Relaxed structures: BaCu2Se2

In BaCu2Se2, one Se atom in 10 was replaced by P, S or As. All runs used one cell of 25 atoms, in which the atoms and the lattice relaxed.

P substituting for Se in BaCu2Se2 (I4/mmm), 1 in 10, relaxed in r2SCAN (VASP):
{"group": "I4", "cell": {"a": 9.057, "c": 13.047}, "sites": [["Ba", "2a", 0, 0, 0.9997], ["Ba", "8c", 0.0989, 0.2974, 0.5035], ["Cu", "4b", 0, 0.5, 0.2534], ["Cu", "8c", 0.0925, 0.8147, 0.7388], ["Cu", "8c", 0.1011, 0.7987, 0.2531], ["P", "2a", 0, 0, 0.6371], ["Se", "2a", 0, 0, 0.3613], ["Se", "8c", 0.0991, 0.2997, 0.1412], ["Se", "8c", 0.0993, 0.2983, 0.8621]]}

P substituting for Se in BaCu2Se2 (I4/mmm), 1 in 10, relaxed in PBEsol (VASP):
{"group": "I4", "cell": {"a": 8.955, "c": 12.771}, "sites": [["Ba", "2a", 0, 0, 0.9993], ["Ba", "8c", 0.0989, 0.2972, 0.5036], ["Cu", "4b", 0, 0.5, 0.253], ["Cu", "8c", 0.0945, 0.8126, 0.7396], ["Cu", "8c", 0.1017, 0.7992, 0.2529], ["P", "2a", 0, 0, 0.6361], ["Se", "2a", 0, 0, 0.3635], ["Se", "8c", 0.0984, 0.2996, 0.1392], ["Se", "8c", 0.099, 0.2981, 0.8635]]}

S substituting for Se in BaCu2Se2 (I4/mmm), 1 in 10, relaxed in r2SCAN (VASP):
{"group": "I4", "cell": {"a": 9.004, "c": 13.124}, "sites": [["Ba", "2a", 0, 0, 0.002], ["Ba", "8c", 0.0988, 0.2987, 0.5012], ["Cu", "4b", 0, 0.5, 0.2514], ["Cu", "8c", 0.0954, 0.8113, 0.7445], ["Cu", "8c", 0.0983, 0.7978, 0.2514], ["S", "2a", 0, 0, 0.6374], ["Se", "2a", 0, 0, 0.3636], ["Se", "8c", 0.0986, 0.2978, 0.8622], ["Se", "8c", 0.1028, 0.3003, 0.1392]]}

S substituting for Se in BaCu2Se2 (I4/mmm), 1 in 10, relaxed in PBEsol (VASP):
{"group": "I4", "cell": {"a": 8.894, "c": 12.884}, "sites": [["Ba", "2a", 0, 0, 0.0015], ["Ba", "8c", 0.0986, 0.2984, 0.5015], ["Cu", "4b", 0, 0.5, 0.2512], ["Cu", "8c", 0.0956, 0.8097, 0.7445], ["Cu", "8c", 0.0989, 0.7984, 0.2514], ["S", "2a", 0, 0, 0.6367], ["Se", "2a", 0, 0, 0.3651], ["Se", "8c", 0.0987, 0.2977, 0.8637], ["Se", "8c", 0.1021, 0.3001, 0.1375]]}

As substituting for Se in BaCu2Se2 (I4/mmm), 1 in 10, relaxed in r2SCAN (VASP):
{"group": "I4", "cell": {"a": 9.077, "c": 13.085}, "sites": [["As", "2a", 0, 0, 0.633], ["Ba", "2a", 0, 0, 0.9997], ["Ba", "8c", 0.1002, 0.2995, 0.5022], ["Cu", "4b", 0, 0.5, 0.2527], ["Cu", "8c", 0.095, 0.8099, 0.7433], ["Cu", "8c", 0.1016, 0.7995, 0.2521], ["Se", "2a", 0, 0, 0.3602], ["Se", "8c", 0.0981, 0.2998, 0.1408], ["Se", "8c", 0.0999, 0.2992, 0.8621]]}

As substituting for Se in BaCu2Se2 (I4/mmm), 1 in 10, relaxed in PBEsol (VASP):
{"group": "I4", "cell": {"a": 8.973, "c": 12.803}, "sites": [["As", "2a", 0, 0, 0.6325], ["Ba", "2a", 0, 0, 0.9988], ["Ba", "8c", 0.1005, 0.2996, 0.5022], ["Cu", "4b", 0, 0.5, 0.252], ["Cu", "8c", 0.0965, 0.8071, 0.7442], ["Cu", "8c", 0.102, 0.8, 0.252], ["Se", "2a", 0, 0, 0.3626], ["Se", "8c", 0.0977, 0.2996, 0.1386], ["Se", "8c", 0.0998, 0.2993, 0.8635]]}
